Relaxed structures: VCu3

In VCu3, a fraction x of the Cu atoms was replaced by Pd. Every composition used one cell of 8 atoms with 6 of these sites, and the atoms and the lattice relaxed.

VCu3 (P4/mmm), relaxed in LDA (VASP):
{"group": "P4/mmm", "cell": {"a": 2.468, "c": 7.454}, "sites": [["Cu", "1b", 0, 0, 0.5], ["Cu", "2h", 0.5, 0.5, 0.2606], ["V", "1a", 0, 0, 0]]}

VCu3 (P4/mmm), relaxed in vdW-DF3-opt2 (Quantum ESPRESSO):
{"group": "P4/mmm", "cell": {"a": 2.508, "c": 7.54}, "sites": [["Cu", "1b", 0, 0, 0.5], ["Cu", "2h", 0.5, 0.5, 0.2591], ["V", "1a", 0, 0, 0]]}

VCu3 (P4/mmm), relaxed in r2SCAN+SOC (our DFT code):
{"group": "P4/mmm", "cell": {"a": 2.509, "c": 7.538}, "sites": [["Cu", "1b", 0, 0, 0.5], ["Cu", "2h", 0.5, 0.5, 0.2607], ["V", "1a", 0, 0, 0]]}

VCu2Pd (I4/mmm), relaxed in PBEsol (our DFT code):
{"group": "I4/mmm", "cell": {"a": 3.651, "c": 15.045}, "sites": [["Cu", "4d", 0, 0.5, 0.25], ["Cu", "4e", 0, 0, 0.3711], ["Pd", "4e", 0, 0, 0.1267], ["V", "4c", 0, 0.5, 0]]}

VCu2Pd (I4/mmm), relaxed in r2SCAN+SOC (our DFT code):
{"group": "I4/mmm", "cell": {"a": 3.666, "c": 15.159}, "sites": [["Cu", "4d", 0, 0.5, 0.25], ["Cu", "4e", 0, 0, 0.3706], ["Pd", "4e", 0, 0, 0.1269], ["V", "4c", 0, 0.5, 0]]}

VCuPd2 (P4/mmm), relaxed in vdW-DF3-opt2 (Quantum ESPRESSO):
{"group": "P4/mmm", "cell": {"a": 2.736, "c": 7.267}, "sites": [["Cu", "1b", 0, 0, 0.5], ["Pd", "2h", 0.5, 0.5, 0.2494], ["V", "1a", 0, 0, 0]]}

VCuPd2 (P4/mmm), relaxed in r2SCAN+SOC (our DFT code):
{"group": "P4/mmm", "cell": {"a": 2.732, "c": 7.272}, "sites": [["Cu", "1b", 0, 0, 0.5], ["Pd", "2h", 0.5, 0.5, 0.2503], ["V", "1a", 0, 0, 0]]}

VCuPd2 (P4/mmm), relaxed in HSE06 (our DFT code):
{"group": "P4/mmm", "cell": {"a": 2.723, "c": 7.359}, "sites": [["Cu", "1b", 0, 0, 0.5], ["Pd", "2h", 0.5, 0.5, 0.2473], ["V", "1a", 0, 0, 0]]}

V2CuPd5 (I4/mmm), relaxed in PBEsol (our DFT code):
{"group": "I4/mmm", "cell": {"a": 3.801, "c": 15.228}, "sites": [["Cu", "2b", 0, 0, 0.5], ["Pd", "2a", 0, 0, 0], ["Pd", "8g", 0, 0.5, 0.1305], ["V", "4e", 0, 0, 0.2528]]}

V2CuPd5 (I4/mmm), relaxed in r2SCAN+SOC (our DFT code):
{"group": "I4/mmm", "cell": {"a": 3.823, "c": 15.371}, "sites": [["Cu", "2b", 0, 0, 0.5], ["Pd", "2a", 0, 0, 0], ["Pd", "8g", 0, 0.5, 0.1308], ["V", "4e", 0, 0, 0.2531]]}

VPd3 (P4/mmm), relaxed in r2SCAN (our DFT code):
{"group": "P4/mmm", "cell": {"a": 2.721, "c": 7.772}, "sites": [["Pd", "1b", 0, 0, 0.5], ["Pd", "2h", 0.5, 0.5, 0.2334], ["V", "1a", 0, 0, 0]]}

VPd3 (P4/mmm), relaxed in PBEsol (our DFT code):
{"group": "P4/mmm", "cell": {"a": 2.705, "c": 7.691}, "sites": [["Pd", "1b", 0, 0, 0.5], ["Pd", "2h", 0.5, 0.5, 0.2345], ["V", "1a", 0, 0, 0]]}

VPd3 (P4/mmm), relaxed in vdW-DF3-opt2 (Quantum ESPRESSO):
{"group": "P4/mmm", "cell": {"a": 2.726, "c": 7.746}, "sites": [["Pd", "1b", 0, 0, 0.5], ["Pd", "2h", 0.5, 0.5, 0.2333], ["V", "1a", 0, 0, 0]]}

VPd3 (P4/mmm), relaxed in r2SCAN+SOC (our DFT code):
{"group": "P4/mmm", "cell": {"a": 2.721, "c": 7.775}, "sites": [["Pd", "1b", 0, 0, 0.5], ["Pd", "2h", 0.5, 0.5, 0.2335], ["V", "1a", 0, 0, 0]]}

VPd3 (P4/mmm), relaxed in HSE06 (our DFT code):
{"group": "P4/mmm", "cell": {"a": 2.711, "c": 7.796}, "sites": [["Pd", "1b", 0, 0, 0.5], ["Pd", "2h", 0.5, 0.5, 0.2321], ["V", "1a", 0, 0, 0]]}
